Crystal record: W2RuB2 (P4/mbm)

W2RuB2 was modelled from W2FeB2 (P4/mbm) by replacing Fe by Ru.

How was it computed?
VASP relaxed the cell in PBEsol, with PBE PAW potentials (B, Ru_pv, W_sv), a 520 eV cutoff, Gaussian smearing of 0.1 eV. A copy was also relaxed with the machine-learned potential SevenNet-0.

Computing times, on virtual CPUs of a shared Intel Xeon server
Method | k-points | One run
PBEsol (VASP) | 6×6×10 | not given
MS-B86bl (VASP) | 6×6×10 | not given
r2SCAN (Quantum ESPRESSO) | 6×6×10 | 5 min on 16 CPUs
RPA@PBEsol (VASP) | n/a | not given
SevenNet-0 | n/a | under 1 s on 1 CPU
PBEsol+DMFT (w2dynamics) | 12×8×8 | not given
One run is the wall time to compute the 10-atom cell from scratch, at fixed geometry with those k-points, plus any analysis of its bands, orbitals and charges, which differs between methods. The RPA's time for a cell covers about twenty starts of its program, on the primitive cell and several k-meshes, which count as one run. DMFT's k-points and times are for primitive cells, which can have fewer atoms, and one run covers its bands and all the iterations of its loop.

The density of states is a broadened average over interpolated bands, and can be 20% or more from the value at the Fermi level itself.

Where are the atoms?
The crystal is tetragonal (P4/mbm). Its primitive cell in fractional coordinates:
a, b, c = 5.549, 5.549, 3.594 Å; α, β, γ = 90°, 90°, 90°
B 0.3829 0.8829 0.5
B 0.6171 0.1171 0.5
B 0.1171 0.3829 0.5
B 0.8829 0.6171 0.5
Ru 0 0 0.5
Ru 0.5 0.5 0.5
W 0.1716 0.6716 0
W 0.8284 0.3284 0
W 0.3284 0.1716 0
W 0.6716 0.8284 0

What does the calculation predict?
Method | Formation energy (eV/atom) | Volume per atom (Å³) | Bulk modulus (GPa) | Density of states at E_F (states/eV per atom)
PBEsol | −0.281 | 11.07 | n/a | 0.63
SevenNet-0 | −0.361 | 11.34 | 343 | n/a

It has no band gap in PBEsol, and the states at the Fermi level are mainly W d and Ru d. Dynamical mean-field theory (PBEsol+DMFT in w2dynamics; U = 4.7 eV and J = 0.62 eV on Ru d) describes the paramagnet at 600 K. Such results depend on U and J. The paramagnet is a Fermi liquid. It has a mass enhancement of 1.0 and no large unscreened d moment.

What is known of its stability?
At 0 K, SevenNet-0 finds a vibration that is very soft or unstable. The RPA's numerical error is about 5 meV per atom in a crystal with a clear gap and 15 in one without (40 in a magnetic metal), or at times three times that, so it doesn't resolve smaller differences. In RPA@PBEsol (VASP), at the PBEsol geometry and so with some strain energy, this crystal's formation energy from the elements is −0.238 eV/atom.